Relaxed structures: NiO

Films of NiO with (110) faces were cut to different thicknesses. Each has the bulk's composition, and bare surfaces. The in-plane lattice was held at the bulk's, and all atoms relaxed.

NiO (Fm-3m), spin-polarized, not the ground state, relaxed in PBE (Quantum ESPRESSO) (doubtful):
{"group": "Fm-3m", "cell": {"a": 4.162}, "sites": [["Ni", "4a", 0, 0, 0], ["O", "4b", 0, 0, 0.5]]}

The (110) surface of NiO (Fm-3m), 4.5 Å film, spin-polarized, not the ground state, relaxed in PBE (Quantum ESPRESSO) (doubtful):
6
Lattice="2.9434 0 0 0 4.1626 0 0 0 15.9788" pbc="T T F"
Ni 1.472 2.081 6.597
O 1.472 0 6.726
Ni 0 0 7.989
O 0 2.081 7.989
O 1.472 0 9.253
Ni 1.472 2.081 9.382

The (110) surface of NiO (Fm-3m), 7.4 Å film, spin-polarized, not the ground state, relaxed in PBE (Quantum ESPRESSO) (doubtful):
10
Lattice="2.9434 0 0 0 4.1626 0 0 0 18.9576" pbc="T T F"
Ni 1.472 2.081 6.565
O 1.472 0 6.662
Ni 0 0 7.94
O 0 2.081 8.047
O 1.472 0 9.479
Ni 1.472 2.081 9.479
O 0 2.081 10.911
Ni 0 0 11.018
O 1.472 0 12.296
Ni 1.472 2.081 12.393
